Relaxed structures: SrMgCu10

One point defect at a time was put into SrMgCu10: Cu vacancy (site 2 of 5); Cu vacancy (site 4 of 5). The perfect cell has 24 atoms. Its lattice was held, and the atoms relaxed.

A neutral Cu vacancy (site 2 of 5) in SrMgCu10 (Pmmm), 24-atom cell, relaxed in r2SCAN:
{"group": "Fmmm", "cell": {"a": 8.108, "b": 9.978, "c": 17.296}, "sites": [["Cu", "4a", 0, 0, 0], ["Cu", "8c", 0, 0.25, 0.25], ["Cu", "16j", 0.25, 0.25, 0.1733], ["Cu", "16m", 0, 0.1205, 0.367], ["Cu", "16m", 0, 0.1249, 0.1286], ["Cu", "16n", 0.2487, 0, 0.099], ["Mg", "8d", 0.25, 0, 0.25], ["Sr", "8e", 0.25, 0.25, 0]]}

A neutral Cu vacancy (site 2 of 5) in SrMgCu10 (Pmmm), 24-atom cell, relaxed in PBEsol:
{"group": "Fmmm", "cell": {"a": 8.065, "b": 9.925, "c": 17.188}, "sites": [["Cu", "4a", 0, 0, 0], ["Cu", "8c", 0, 0.25, 0.25], ["Cu", "16j", 0.25, 0.25, 0.1727], ["Cu", "16m", 0, 0.1208, 0.3679], ["Cu", "16m", 0, 0.1248, 0.1284], ["Cu", "16n", 0.2491, 0, 0.0971], ["Mg", "8d", 0.25, 0, 0.25], ["Sr", "8e", 0.25, 0.25, 0]]}

A neutral Cu vacancy (site 4 of 5) in SrMgCu10 (Pmmm), 24-atom cell, relaxed in r2SCAN:
{"group": "Fmm2", "cell": {"a": 8.108, "b": 9.978, "c": 17.296}, "sites": [["Cu", "4a", 0, 0, 0.1557], ["Cu", "4a", 0, 0, 0.3493], ["Cu", "4a", 0, 0, 0.8489], ["Cu", "8b", 0.25, 0.25, 0.4997], ["Cu", "8c", 0, 0.2449, 0.0738], ["Cu", "8c", 0, 0.2462, 0.4221], ["Cu", "8d", 0.2325, 0, 0.2512], ["Cu", "16e", 0.2486, 0.1212, 0.6197], ["Cu", "16e", 0.2493, 0.1236, 0.8789], ["Mg", "4a", 0, 0, 0.0002], ["Mg", "4a", 0, 0, 0.5112], ["Sr", "8c", 0, 0.2348, 0.7451]]}

A neutral Cu vacancy (site 4 of 5) in SrMgCu10 (Pmmm), 24-atom cell, relaxed in PBEsol:
{"group": "Fmm2", "cell": {"a": 8.065, "b": 9.925, "c": 17.188}, "sites": [["Cu", "4a", 0, 0, 0.1561], ["Cu", "4a", 0, 0, 0.348], ["Cu", "4a", 0, 0, 0.8467], ["Cu", "8b", 0.25, 0.25, 0.4999], ["Cu", "8c", 0, 0.2436, 0.0747], ["Cu", "8c", 0, 0.246, 0.4218], ["Cu", "8d", 0.2358, 0, 0.2509], ["Cu", "16e", 0.2469, 0.1214, 0.6205], ["Cu", "16e", 0.2489, 0.1237, 0.8787], ["Mg", "4a", 0, 0, 0.5109], ["Mg", "4a", 0, 0, 0.9994], ["Sr", "8c", 0, 0.237, 0.7456]]}
